Computed properties of NbMnSi2 (Pmn21)

This crystal was modelled from TiMnSi2 (Pmn21; itself made from TiSi by substitution) by replacing Ti by Nb.

How was it computed?
We optimised the atoms and lattice with plane-wave PBEsol in GPAW, keeping the symmetry. We then ran r2SCAN (VASP) and LDA (VASP) on the result. For comparison we relaxed it with the machine-learned potential PET-OMat-S.

Computing times, on virtual CPUs of a shared server
Method | k-points | One run
PBEsol (GPAW) | 10×7×8 | 2.1 min on 8 CPUs
LDA (VASP) | 10×7×8 | not given
r2SCAN (VASP) | 10×7×8 | not given
PET-OMat-S | n/a | under 1 s on 1 CPU
One run is the wall time to compute the 8-atom cell from scratch, at fixed geometry with those k-points, plus any analysis of its bands, orbitals and charges, which differs between methods.

The density of states is a broadened average over interpolated bands, and can be 20% or more from the value at the Fermi level itself. The formation energy's elemental references include antiferromagnetic fcc Mn. Bulk NbMnSi2 was computed with parallel spins. At its relaxed geometry under PBEsol, one antiparallel start ends about 70 meV per magnetic atom higher, and no other order was tried.

What does the calculation predict?
Property | Method and value
Formation energy (eV/atom) | PBEsol gives −0.479, PET-OMat-S gives −0.413
Spin moment per atom (μB) | PBEsol gives 0.29, r2SCAN gives 0.45, LDA gives 0.25
Volume per atom (Å³) | PBEsol gives 13.29, PET-OMat-S gives 13.63
Bulk modulus (GPa) | PET-OMat-S gives 167
Density of states at E_F (states/eV per atom) | PBEsol gives 0.57, r2SCAN gives 0.42, LDA gives 0.65

It has no band gap in PBEsol, and the states at the Fermi level are mainly Mn d and Nb d.

What is known of its stability?
At 0 K, PET-OMat-S finds no imaginary vibration in a supercell of 64 atoms.

Where are the atoms?
The crystal is orthorhombic, Pmn21 (No. 31), with a = 3.800 Å, b = 5.804 Å, c = 4.821 Å. Its sites are Si 2a (0, 0.241, 0.846), 2a (0, 0.662, 0.652); Nb 2a (0, 0.073, 0.358); Mn 2a (0, 0.579, 0.144).